Relaxed structures: PbTe

A uniaxial stress strained PbTe along [111]. Positive strain is tensile. The atoms and the rest of the lattice relaxed, so that the only stress is the imposed one.

PbTe (Fm-3m), +1.2% uniaxial strain along [111], relaxed in r2SCAN (our DFT code):
{"group": "R-3m", "cell": {"a": 4.602, "c": 11.454}, "sites": [["Pb", "3a", 0, 0, 0], ["Te", "3b", 0, 0, 0.5]]}

PbTe (Fm-3m), +1.2% uniaxial strain along [111], relaxed in PBEsol (our DFT code):
{"group": "R-3m", "cell": {"a": 4.537, "c": 11.294}, "sites": [["Pb", "3a", 0, 0, 0], ["Te", "3b", 0, 0, 0.5]]}

PbTe (Fm-3m), +1.2% uniaxial strain along [111], relaxed in SG4 (VASP):
{"group": "R-3m", "cell": {"a": 4.523, "c": 11.259}, "sites": [["Pb", "3a", 0, 0, 0], ["Te", "3b", 0, 0, 0.5]]}

PbTe (Fm-3m), +1.2% uniaxial strain along [111], relaxed in r2SCAN+rVV10 (VASP):
{"group": "R-3m", "cell": {"a": 4.576, "c": 11.391}, "sites": [["Pb", "3a", 0, 0, 0], ["Te", "3b", 0, 0, 0.5]]}

PbTe (Fm-3m), +1.2% uniaxial strain along [111], relaxed in HSE06 (our DFT code):
{"group": "R-3m", "cell": {"a": 4.59, "c": 11.422}, "sites": [["Pb", "3a", 0, 0, 0], ["Te", "3b", 0, 0, 0.5]]}

PbTe (Fm-3m), +2.4% uniaxial strain along [111], relaxed in r2SCAN (our DFT code):
{"group": "R-3m", "cell": {"a": 4.585, "c": 11.59}, "sites": [["Pb", "3a", 0, 0, 0], ["Te", "3b", 0, 0, 0.5]]}

PbTe (Fm-3m), +2.4% uniaxial strain along [111], relaxed in PBEsol (our DFT code):
{"group": "R-3m", "cell": {"a": 4.518, "c": 11.428}, "sites": [["Pb", "3a", 0, 0, 0], ["Te", "3b", 0, 0, 0.5]]}

PbTe (Fm-3m), +2.4% uniaxial strain along [111], relaxed in SG4 (VASP):
{"group": "R-3m", "cell": {"a": 4.504, "c": 11.393}, "sites": [["Pb", "3a", 0, 0, 0], ["Te", "3b", 0, 0, 0.5]]}

PbTe (Fm-3m), +2.4% uniaxial strain along [111], relaxed in r2SCAN+rVV10 (VASP):
{"group": "R-3m", "cell": {"a": 4.558, "c": 11.526}, "sites": [["Pb", "3a", 0, 0, 0], ["Te", "3b", 0, 0, 0.5]]}

PbTe (Fm-3m), +2.4% uniaxial strain along [111], relaxed in HSE06 (our DFT code):
{"group": "R-3m", "cell": {"a": 4.572, "c": 11.557}, "sites": [["Pb", "3a", 0, 0, 0], ["Te", "3b", 0, 0, 0.5]]}

PbTe (Fm-3m), +3.6% uniaxial strain along [111], relaxed in r2SCAN (our DFT code):
{"group": "R-3m", "cell": {"a": 4.567, "c": 11.726}, "sites": [["Pb", "3a", 0, 0, 0], ["Te", "3b", 0, 0, 0.5]]}

PbTe (Fm-3m), +3.6% uniaxial strain along [111], relaxed in PBEsol (our DFT code):
{"group": "R-3m", "cell": {"a": 4.501, "c": 11.561}, "sites": [["Pb", "3a", 0, 0, 0], ["Te", "3b", 0, 0, 0.5]]}

PbTe (Fm-3m), +3.6% uniaxial strain along [111], relaxed in LDA (VASP):
{"group": "R-3m", "cell": {"a": 4.466, "c": 11.476}, "sites": [["Pb", "3a", 0, 0, 0], ["Te", "3b", 0, 0, 0.5]]}

PbTe (Fm-3m), +3.6% uniaxial strain along [111], relaxed in SG4 (VASP):
{"group": "R-3m", "cell": {"a": 4.485, "c": 11.526}, "sites": [["Pb", "3a", 0, 0, 0], ["Te", "3b", 0, 0, 0.5]]}

PbTe (Fm-3m), +3.6% uniaxial strain along [111], relaxed in r2SCAN+rVV10 (VASP):
{"group": "R-3m", "cell": {"a": 4.541, "c": 11.661}, "sites": [["Pb", "3a", 0, 0, 0], ["Te", "3b", 0, 0, 0.5]]}

PbTe (Fm-3m), +3.6% uniaxial strain along [111], relaxed in HSE06 (our DFT code):
{"group": "R-3m", "cell": {"a": 4.555, "c": 11.693}, "sites": [["Pb", "3a", 0, 0, 0], ["Te", "3b", 0, 0, 0.5]]}

PbTe (Fm-3m), +3.6% uniaxial strain along [111], other dimensions held, relaxed in r2SCAN (our DFT code):
{"group": "R-3m", "cell": {"a": 4.621, "c": 11.726}, "sites": [["Pb", "3a", 0, 0, 0], ["Te", "3b", 0, 0, 0.5]]}

PbTe (Fm-3m), +3.6% uniaxial strain along [111], other dimensions held, relaxed in PBEsol (our DFT code):
{"group": "R-3m", "cell": {"a": 4.556, "c": 11.561}, "sites": [["Pb", "3a", 0, 0, 0], ["Te", "3b", 0, 0, 0.5]]}

PbTe (Fm-3m), +3.6% uniaxial strain along [111], other dimensions held, relaxed in SG4 (VASP):
{"group": "R-3m", "cell": {"a": 4.542, "c": 11.526}, "sites": [["Pb", "3a", 0, 0, 0], ["Te", "3b", 0, 0, 0.5]]}

PbTe (Fm-3m), +3.6% uniaxial strain along [111], other dimensions held, relaxed in r2SCAN+rVV10 (VASP):
{"group": "R-3m", "cell": {"a": 4.595, "c": 11.661}, "sites": [["Pb", "3a", 0, 0, 0], ["Te", "3b", 0, 0, 0.5]]}

PbTe (Fm-3m), +3.6% uniaxial strain along [111], other dimensions held, relaxed in HSE06 (our DFT code):
{"group": "R-3m", "cell": {"a": 4.608, "c": 11.693}, "sites": [["Pb", "3a", 0, 0, 0], ["Te", "3b", 0, 0, 0.5]]}
